Relaxed structures: Hf3CN2

One point defect at a time was put into Hf3CN2: C vacancy; Hf vacancy (next to 3 C and 3 N); Hf vacancy (next to 6 N). The perfect cell has 24 atoms. Its lattice was held, and the atoms relaxed.

A neutral C vacancy in Hf3CN2 (P-3m1), 24-atom cell, relaxed in PBE (VASP):
{"group": "P-3m1", "cell": {"a": 6.477, "c": 7.913}, "sites": [["C", "3e", 0, 0.5, 0], ["Hf", "1b", 0, 0, 0.5], ["Hf", "2d", "1/3", "2/3", 0.162], ["Hf", "3f", 0, 0.5, 0.5], ["Hf", "6i", 0.1703, 0.3406, 0.8314], ["N", "2d", "1/3", "2/3", 0.6657], ["N", "6i", 0.1666, 0.3332, 0.3399]]}

A neutral Hf vacancy (next to 3 C and 3 N) in Hf3CN2 (P-3m1), 24-atom cell, relaxed in PBE (VASP):
{"group": "P3m1", "cell": {"a": 6.477, "c": 7.913}, "sites": [["C", "1b", "1/3", "2/3", 0.9994], ["C", "3d", 0.3429, 0.1714, 0.0057], ["Hf", "1b", "1/3", "2/3", 0.4931], ["Hf", "1c", "2/3", "1/3", 0.1686], ["Hf", "3d", 0.1631, 0.3262, 0.1546], ["Hf", "3d", 0.3261, 0.163, 0.5105], ["Hf", "3d", 0.5008, 0.0017, 0.8384], ["N", "1a", 0, 0, 0.3417], ["N", "1c", "2/3", "1/3", 0.6633], ["N", "3d", 0.174, 0.3479, 0.6491], ["N", "3d", 0.5018, 0.0037, 0.341]]}

A neutral Hf vacancy (next to 6 N) in Hf3CN2 (P-3m1), 24-atom cell, relaxed in PBE (VASP):
{"group": "P-3m1", "cell": {"a": 6.477, "c": 7.913}, "sites": [["C", "1a", 0, 0, 0], ["C", "3e", 0, 0.5, 0], ["Hf", "2d", "1/3", "2/3", 0.16], ["Hf", "3f", 0, 0.5, 0.5], ["Hf", "6i", 0.1633, 0.3266, 0.8296], ["N", "2d", "1/3", "2/3", 0.6579], ["N", "6i", 0.1752, 0.3504, 0.3316]]}
